Crystal record: TiGaSb (P4/nmm)

The starting structure is a calculated one from the Alexandria database (agm003601401).

Structure relaxed by r2SCAN in our DFT code. Relaxed separately: the hybrid HSE06 (our DFT code).

Computing times, on virtual CPUs of a shared Intel Xeon server
Method | k-points | One run
r2SCAN (our DFT code) | 11×11×5 | 97 s on 1 CPU
OFR2 (VASP) | 11×11×5 | not given
r2SCAN+SOC (our DFT code) | 11×11×5 | 2.9 min on 1 CPU
HSE06 (our DFT code) | 9×9×4 | 2 min on 4 CPUs
PBEsol+DMFT (w2dynamics) | 10×10×4 | not given
One run is the wall time to compute the 6-atom cell from scratch, at fixed geometry with those k-points, plus any analysis of its bands, orbitals and charges, which differs between methods. DMFT's k-points and times are for primitive cells, which can have fewer atoms, and one run covers its bands and all the iterations of its loop.

The plasma energy is the unscreened one, from the bands' slopes on the Fermi surface, which was sampled on a fine grid of its own, and not on the k-mesh. It is not the plasmon's energy, which is shifted by transitions between bands. Among metals that have been measured, Drude fits to optical data mostly come within 10% of such values for simple and noble metals. They are up to about 40% lower for transition metals and their compounds, and lower still for strongly correlated ones. The mean over directions is a root mean square. The resistivity is only the part that phonons cause in a perfect, ordered crystal, by the Boltzmann equation with harmonic phonons and no thermal expansion. In tests, half of 74 compounds measured 1.1 to 2 times r2SCAN's value, or 1.2 to 2.1 times PBEsol's, in part from their defects. A quarter measured more, carbides often several times as much, and a few about a third less than was computed. With a mean free path under about 3 nm a real metal's resistivity begins to saturate. That is left out, and may be why PBEsol puts titanium's and vanadium's about 25% high. Vanadium's is 60% high in r2SCAN, which makes its coupling too strong. The mean over directions is the inverse of the mean conductivity, and is near a polycrystal's value. HSE06 tends to make a metal's bands too wide and its moments too large, so a GGA is often nearer to measurement.

The crystal is tetragonal (P4/nmm). Its primitive cell in JSON:
{"lattice_angstrom": [[3.7723, 0.0, 0.0], [0.0, 3.7723, 0.0], [0.0, 0.0, 8.1109]], "species": ["Ti", "Ti", "Ga", "Ga", "Sb", "Sb"], "fractional": [[0.5, 0.0, 0.2635], [0.0, 0.5, 0.7365], [0.0, 0.0, 0.0], [0.5, 0.5, 0.0], [0.5, 0.0, 0.6379], [0.0, 0.5, 0.3621]]}

Method | Formation energy (eV/atom) | Volume per atom (Å³) | Resistivity from phonons at 300 K (mean over directions), in μΩ cm | Drude plasma energy (mean over directions), in eV
r2SCAN | −0.349 | 19.24 | 65.0 | 4.36
HSE06 | −0.345 | 19.04 | n/a | n/a

It has no band gap in r2SCAN, and the states at the Fermi level are mainly Ti d. It has none in HSE06 either. PBEsol in our DFT code disagrees on the resistivity from phonons at 300 K (mean over directions), giving 46.9 μΩ cm. Dynamical mean-field theory (PBEsol+DMFT in w2dynamics; U = 3.7 eV and J = 0.57 eV on Ti d; a static U of 2 eV on Sb p) describes the paramagnet at 600 K. Such results depend on U and J, and some true Mott insulators stay metals. The paramagnet is a Fermi liquid. It has a mass enhancement of 1.2 and no large unscreened d moment.

At 0 K, r2SCAN finds no imaginary vibration in a supercell of 192 atoms.